Computed properties of ScAgI4 (P2/m)

The starting structure is that of CaI2 (P-3m1), with Ca replaced by equal parts of Ag and Sc in one ordered arrangement.

The geometry is from PBE+D3(BJ) (VASP, 450 eV cutoff) under symmetry constraints. Single-point runs followed with the hybrid HSE06 (Quantum ESPRESSO). Values from the machine-learned potential PET-OMat-S+D3(BJ) follow a separate relaxation.

Computing times, on virtual CPUs of a shared server
Method | k-points | One run
PBE+D3(BJ) (VASP) | 4×6×3 | not given
r2SCAN+rVV10 (VASP) | 4×6×3 | not given
HSE06 (Quantum ESPRESSO) | 2×3×2 | 4.2 min on 12 CPUs
PET-OMat-S+D3(BJ) | n/a | under 1 s on 1 CPU
One run is the wall time to compute the 6-atom cell from scratch, at fixed geometry with those k-points, plus any analysis of its bands, orbitals and charges, which differs between methods.

Spin-orbit coupling is left out of the properties listed below, though the crystal holds I. The formation energy's elemental references include the I2 molecule.

Property | PBE+D3(BJ) | HSE06 | PET-OMat-S+D3(BJ)
Band gap (eV) | 0.81 | 1.91 | n/a
Formation energy (eV/atom) | −1.161 | n/a | −1.173
Volume per atom (Å³) | 34.04 | n/a | 33.82
Bulk modulus (GPa) | 17 | n/a | 18
Harmonic-mean hole mass (m_e) | 0.61 | n/a | n/a
Shear modulus (GPa) | 8 | n/a | 9

In PBE+D3(BJ) the gap is nearly direct; the valence edge is mainly I p and Ag d; the conduction edge is mainly Sc d.

At 0 K, PBE+D3(BJ) finds a vibration that is very soft or unstable, though local-orbital LDA in the program CP2K finds no imaginary vibration at the zone centre.

data_ScAgI4
_symmetry_space_group_name_H-M 'P2/m'
_symmetry_Int_Tables_number 10
_cell_length_a 6.714
_cell_length_b 4.142
_cell_length_c 7.346
_cell_angle_alpha 90
_cell_angle_beta 91.04
_cell_angle_gamma 90
loop_
_atom_site_label
_atom_site_fract_x
_atom_site_fract_y
_atom_site_fract_z
Sc1 0 0 0
Ag1 0 0.5 0.5
I1 0.246 0 0.6844
I2 0.2578 0.5 0.1533